Relaxed structures: LiBa2CuP2

Films of LiBa2CuP2 with (11-20) faces were cut to different thicknesses. Each has the bulk's composition, and bare surfaces. The in-plane lattice was held at the bulk's, and all atoms relaxed.

LiBa2CuP2 (P-6m2), relaxed in r2SCAN+D3(BJ):
{"group": "P-6m2", "cell": {"a": 4.309, "c": 8.901}, "sites": [["Ba", "2h", "1/3", "2/3", 0.2502], ["Cu", "1f", "2/3", "1/3", 0.5], ["Li", "1a", 0, 0, 0], ["P", "1b", 0, 0, 0.5], ["P", "1e", "2/3", "1/3", 0]]}

The (11-20) surface of LiBa2CuP2 (P-6m2), 4.3 Å film, relaxed in HSE06:
12
Lattice="8.8963 0 0 0 7.5433 0 0 0 15.1417" pbc="T T F"
Li 0 4.516 6.255
Ba 2.178 1.075 6.393
Ba 6.719 1.075 6.393
P 4.448 3.59 6.666
Cu 4.448 5.8 6.887
P 0 6.575 7.293
P 0 2.803 7.849
Cu 4.448 2.028 8.254
P 4.448 7.361 8.476
Ba 2.178 4.846 8.749
Ba 6.719 4.846 8.749
Li 0 0.744 8.887

The (11-20) surface of LiBa2CuP2 (P-6m2), 4.3 Å film, relaxed in PBEsol:
12
Lattice="8.8244 0 0 0 7.419 0 0 0 15.1417" pbc="T T F"
Li 0 4.452 6.202
Ba 2.165 1.008 6.394
Ba 6.66 1.008 6.394
P 4.412 3.582 6.62
Cu 4.412 5.75 6.952
P 0 6.456 7.347
P 0 2.747 7.795
Cu 4.412 2.041 8.19
P 4.412 7.292 8.521
Ba 2.165 4.717 8.748
Ba 6.66 4.717 8.748
Li 0 0.743 8.94

The (11-20) surface of LiBa2CuP2 (P-6m2), 4.3 Å film, relaxed in r2SCAN:
12
Lattice="8.9665 0 0 0 7.514 0 0 0 15.1417" pbc="T T F"
Li 0 4.506 6.23
Ba 2.192 1.031 6.38
Ba 6.775 1.031 6.38
P 4.483 3.63 6.635
Cu 4.483 5.807 6.97
P 0 6.538 7.329
P 0 2.781 7.813
Cu 4.483 2.05 8.171
P 4.483 7.387 8.506
Ba 2.192 4.788 8.762
Ba 6.775 4.788 8.762
Li 0 0.749 8.912

The (11-20) surface of LiBa2CuP2 (P-6m2), 4.3 Å film, relaxed in r2SCAN+D3(BJ):
12
Lattice="8.9006 0 0 0 7.4636 0 0 0 15.1417" pbc="T T F"
Li 0 4.463 6.225
Ba 2.18 1.019 6.368
Ba 6.721 1.019 6.368
P 4.45 3.616 6.615
Cu 4.45 5.787 6.968
P 0 6.486 7.325
P 0 2.754 7.816
Cu 4.45 2.055 8.174
P 4.45 7.348 8.526
Ba 2.18 4.751 8.774
Ba 6.721 4.751 8.774
Li 0 0.731 8.917

The (11-20) surface of LiBa2CuP2 (P-6m2), 6.4 Å film, relaxed in HSE06:
18
Lattice="8.8963 0 0 0 7.5433 0 0 0 17.2835" pbc="T T F"
Li 0 4.555 5.547
P 4.448 3.548 6.435
Ba 2.326 1.132 6.521
Ba 6.57 1.132 6.521
P 0 6.599 6.494
Cu 4.448 5.658 7.134
Li 0 0.063 8.642
P 0 2.396 8.642
Cu 4.448 2.987 8.642
Ba 1.844 4.906 8.642
Ba 7.053 4.906 8.642
P 4.448 7.381 8.642
Cu 4.448 5.658 10.15
Ba 2.326 1.132 10.763
Ba 6.57 1.132 10.763
P 4.448 3.548 10.848
P 0 6.599 10.79
Li 0 4.555 11.736

The (11-20) surface of LiBa2CuP2 (P-6m2), 6.4 Å film, relaxed in PBEsol:
18
Lattice="8.8244 0 0 0 7.419 0 0 0 17.2835" pbc="T T F"
Li 0 4.232 6.037
Ba 2.307 1.113 6.454
Ba 6.517 1.113 6.454
P 0 6.49 6.508
P 4.412 3.585 6.598
Cu 4.412 5.742 7.183
Li 0 0.088 8.642
P 4.412 0.085 8.642
P 0 2.435 8.642
Cu 4.412 2.507 8.642
Ba 1.944 4.844 8.642
Ba 6.881 4.844 8.642
Cu 4.412 5.742 10.1
P 4.412 3.585 10.686
Ba 2.307 1.113 10.829
Ba 6.517 1.113 10.829
P 0 6.49 10.776
Li 0 4.232 11.246

The (11-20) surface of LiBa2CuP2 (P-6m2), 6.4 Å film, relaxed in r2SCAN:
18
Lattice="8.9665 0 0 0 7.514 0 0 0 17.2835" pbc="T T F"
Li 0 4.452 5.685
Ba 2.335 1.13 6.453
Ba 6.632 1.13 6.453
P 0 6.575 6.485
P 4.483 3.613 6.571
Cu 4.483 5.761 7.203
P 4.483 0.026 8.642
Li 0 0.061 8.642
P 0 2.406 8.642
Cu 4.483 2.577 8.642
Ba 1.925 4.861 8.642
Ba 7.042 4.861 8.642
Cu 4.483 5.761 10.08
P 4.483 3.613 10.712
Ba 2.335 1.13 10.83
Ba 6.632 1.13 10.83
P 0 6.575 10.798
Li 0 4.452 11.598

The (11-20) surface of LiBa2CuP2 (P-6m2), 6.4 Å film, relaxed in r2SCAN+D3(BJ):
18
Lattice="8.9006 0 0 0 7.4636 0 0 0 17.2835" pbc="T T F"
Li 0 4.263 6.04
Ba 2.323 1.119 6.422
Ba 6.578 1.119 6.422
P 0 6.518 6.491
P 4.45 3.609 6.575
Cu 4.45 5.771 7.159
Li 0 0.093 8.642
P 4.45 0.063 8.642
P 0 2.457 8.642
Cu 4.45 2.538 8.642
Ba 1.97 4.879 8.642
Ba 6.931 4.879 8.642
Cu 4.45 5.771 10.124
P 4.45 3.609 10.708
P 0 6.518 10.793
Ba 2.323 1.119 10.862
Ba 6.578 1.119 10.862
Li 0 4.263 11.244

The (11-20) surface of LiBa2CuP2 (P-6m2), 8.6 Å film, relaxed in HSE06:
24
Lattice="8.8963 0 0 0 7.5433 0 0 0 19.4252" pbc="T T F"
Ba 2.271 1.166 6.4
Ba 6.625 1.166 6.4
Li 0 4.217 6.365
P 0 6.53 6.643
P 4.448 3.631 6.657
Cu 4.448 5.882 6.947
P 0 2.574 8.345
Ba 2.151 4.991 8.644
Ba 6.745 4.991 8.644
P 4.448 7.54 8.574
Li 0 0.101 8.706
Cu 4.448 2.473 8.701
Li 0 3.873 10.719
Cu 4.448 6.244 10.724
Ba 2.151 1.219 10.781
Ba 6.745 1.219 10.781
P 4.448 3.768 10.852
P 0 6.346 11.081
Cu 4.448 2.11 12.478
P 0 2.758 12.782
P 4.448 7.402 12.769
Ba 2.271 4.938 13.025
Ba 6.625 4.938 13.025
Li 0 0.445 13.06

The (11-20) surface of LiBa2CuP2 (P-6m2), 8.6 Å film, relaxed in PBEsol:
24
Lattice="8.8244 0 0 0 7.419 0 0 0 19.4252" pbc="T T F"
Ba 2.281 1.123 6.434
Ba 6.544 1.123 6.434
Li 0 4.118 6.352
P 4.412 3.597 6.726
P 0 6.43 6.662
Cu 4.412 5.819 7.054
P 0 2.517 8.347
P 4.412 0.03 8.643
Li 0 0.09 8.73
Cu 4.412 2.434 8.732
Ba 2.115 4.907 8.662
Ba 6.709 4.907 8.662
Li 0 3.799 10.695
Cu 4.412 6.144 10.693
Ba 2.115 1.197 10.763
Ba 6.709 1.197 10.763
P 4.412 3.74 10.783
P 0 6.227 11.078
Cu 4.412 2.109 12.371
P 4.412 7.307 12.699
P 0 2.721 12.764
Ba 2.281 4.832 12.991
Ba 6.544 4.832 12.991
Li 0 0.409 13.073

The (11-20) surface of LiBa2CuP2 (P-6m2), 8.6 Å film, relaxed in r2SCAN:
24
Lattice="8.9665 0 0 0 7.514 0 0 0 19.4252" pbc="T T F"
Ba 2.308 1.141 6.39
Ba 6.658 1.141 6.39
Li 0 4.186 6.351
P 0 6.505 6.625
P 4.483 3.643 6.696
Cu 4.483 5.874 7.034
P 0 2.558 8.342
P 4.483 0.015 8.615
Li 0 0.102 8.694
Cu 4.483 2.462 8.707
Ba 2.153 4.972 8.651
Ba 6.814 4.972 8.651
Li 0 3.859 10.732
Cu 4.483 6.219 10.718
Ba 2.153 1.215 10.774
Ba 6.814 1.215 10.774
P 4.483 3.772 10.811
P 0 6.315 11.083
Cu 4.483 2.117 12.391
P 4.483 7.4 12.73
P 0 2.748 12.801
Ba 2.308 4.898 13.035
Ba 6.658 4.898 13.035
Li 0 0.429 13.074

The (11-20) surface of LiBa2CuP2 (P-6m2), 8.6 Å film, relaxed in r2SCAN+D3(BJ):
24
Lattice="8.9006 0 0 0 7.4636 0 0 0 19.4252" pbc="T T F"
Ba 2.295 1.131 6.385
Ba 6.605 1.131 6.385
Li 0 4.142 6.362
P 0 6.455 6.627
P 4.45 3.625 6.693
Cu 4.45 5.849 7.034
P 0 2.532 8.351
P 4.45 0.025 8.622
Li 0 0.094 8.696
Cu 4.45 2.452 8.708
Ba 2.135 4.941 8.659
Ba 6.766 4.941 8.659
Li 0 3.826 10.73
Cu 4.45 6.184 10.718
Ba 2.135 1.209 10.766
Ba 6.766 1.209 10.766
P 4.45 3.757 10.803
P 0 6.264 11.075
Cu 4.45 2.117 12.392
P 4.45 7.357 12.732
P 0 2.723 12.799
Ba 2.295 4.863 13.041
Ba 6.605 4.863 13.041
Li 0 0.41 13.064

The (11-20) surface of LiBa2CuP2 (P-6m2), 10.7 Å film, relaxed in HSE06:
30
Lattice="8.8963 0 0 0 7.5433 0 0 0 21.567" pbc="T T F"
Li 0 4.225 6.304
Ba 2.28 1.164 6.388
Ba 6.616 1.164 6.388
P 0 6.547 6.524
P 4.448 3.636 6.576
Cu 4.448 5.876 6.961
P 0 2.553 8.415
P 4.448 0.006 8.608
Li 0 0.084 8.638
Ba 2.118 5 8.591
Ba 6.779 5 8.591
Cu 4.448 2.549 8.657
Ba 2.277 1.234 10.783
Ba 6.619 1.234 10.783
P 4.448 3.729 10.783
Li 0 3.771 10.783
Cu 4.448 6.157 10.783
P 0 6.333 10.783
Li 0 0.084 12.929
Cu 4.448 2.549 12.91
P 4.448 0.006 12.959
Ba 2.118 5 12.976
Ba 6.779 5 12.976
P 0 2.553 13.152
Cu 4.448 5.876 14.606
P 4.448 3.636 14.991
P 0 6.547 15.043
Ba 2.28 1.164 15.179
Ba 6.616 1.164 15.179
Li 0 4.225 15.263

The (11-20) surface of LiBa2CuP2 (P-6m2), 10.7 Å film, relaxed in PBEsol:
30
Lattice="8.8244 0 0 0 7.419 0 0 0 21.567" pbc="T T F"
Li 0 4.116 6.323
Ba 2.292 1.115 6.437
Ba 6.532 1.115 6.437
P 0 6.44 6.561
P 4.412 3.599 6.674
Cu 4.412 5.812 7.08
P 0 2.502 8.423
Ba 2.092 4.915 8.627
Ba 6.733 4.915 8.627
P 4.412 0.036 8.688
Li 0 0.084 8.665
Cu 4.412 2.488 8.711
Ba 2.242 1.23 10.783
Ba 6.582 1.23 10.783
Li 0 3.696 10.783
P 4.412 3.697 10.783
Cu 4.412 6.094 10.783
P 0 6.229 10.783
P 4.412 0.036 12.879
Li 0 0.084 12.902
Cu 4.412 2.488 12.856
Ba 2.092 4.915 12.94
Ba 6.733 4.915 12.94
P 0 2.502 13.144
Cu 4.412 5.812 14.487
P 4.412 3.599 14.893
P 0 6.44 15.006
Ba 2.292 1.115 15.13
Ba 6.532 1.115 15.13
Li 0 4.116 15.244

The (11-20) surface of LiBa2CuP2 (P-6m2), 10.7 Å film, relaxed in r2SCAN:
30
Lattice="8.9665 0 0 0 7.514 0 0 0 21.567" pbc="T T F"
Li 0 4.189 6.301
Ba 2.317 1.135 6.382
Ba 6.649 1.135 6.382
P 0 6.519 6.512
P 4.483 3.646 6.629
Cu 4.483 5.868 7.047
P 0 2.539 8.409
P 4.483 0.022 8.647
Li 0 0.086 8.631
Ba 2.127 4.98 8.599
Ba 6.84 4.98 8.599
Cu 4.483 2.531 8.679
Ba 2.285 1.24 10.783
Ba 6.681 1.24 10.783
P 4.483 3.73 10.783
Li 0 3.754 10.783
Cu 4.483 6.147 10.783
P 0 6.312 10.783
P 4.483 0.022 12.92
Li 0 0.086 12.936
Cu 4.483 2.531 12.888
Ba 2.127 4.98 12.968
Ba 6.84 4.98 12.968
P 0 2.539 13.158
Cu 4.483 5.868 14.52
P 4.483 3.646 14.938
P 0 6.519 15.055
Ba 2.317 1.135 15.185
Ba 6.649 1.135 15.185
Li 0 4.189 15.266

The (11-20) surface of LiBa2CuP2 (P-6m2), 10.7 Å film, relaxed in r2SCAN+D3(BJ):
30
Lattice="8.9006 0 0 0 7.4636 0 0 0 21.567" pbc="T T F"
Li 0 4.141 6.327
Ba 2.305 1.124 6.384
Ba 6.596 1.124 6.384
P 0 6.465 6.523
P 4.45 3.626 6.635
Cu 4.45 5.843 7.051
P 0 2.515 8.424
Li 0 0.08 8.637
Ba 2.114 4.948 8.613
Ba 6.786 4.948 8.613
P 4.45 0.032 8.661
Cu 4.45 2.512 8.688
Ba 2.256 1.238 10.783
Ba 6.645 1.238 10.783
Li 0 3.728 10.783
P 4.45 3.715 10.783
Cu 4.45 6.123 10.783
P 0 6.267 10.783
P 4.45 0.032 12.906
Li 0 0.08 12.93
Cu 4.45 2.512 12.879
Ba 2.114 4.948 12.954
Ba 6.786 4.948 12.954
P 0 2.515 13.143
Cu 4.45 5.843 14.516
P 4.45 3.626 14.932
P 0 6.465 15.044
Ba 2.305 1.124 15.183
Ba 6.596 1.124 15.183
Li 0 4.141 15.24
